Relaxed structures: Nb3MoO6

In Nb3MoO6, every Nb atom was replaced by V or Ta. Each began in the structure of Nb3MoO6, and the atoms and the lattice relaxed within its symmetry.

V3MoO6 (R3), held on the lattice of Nb3MoO6, spin-polarized, relaxed in PBEsol (VASP) (doubtful):
{"group": "R3", "cell": {"a": 4.851, "c": 16.333}, "sites": [["Mo", "3a", 0, 0, 0.838], ["O", "9b", 0.0049, 0.3192, 0.2537], ["O", "9b", 0.0177, 0.6742, 0.4131], ["V", "3a", 0, 0, 0.1613], ["V", "3a", 0, 0, 0.339], ["V", "3a", 0, 0, 0.6613]]}
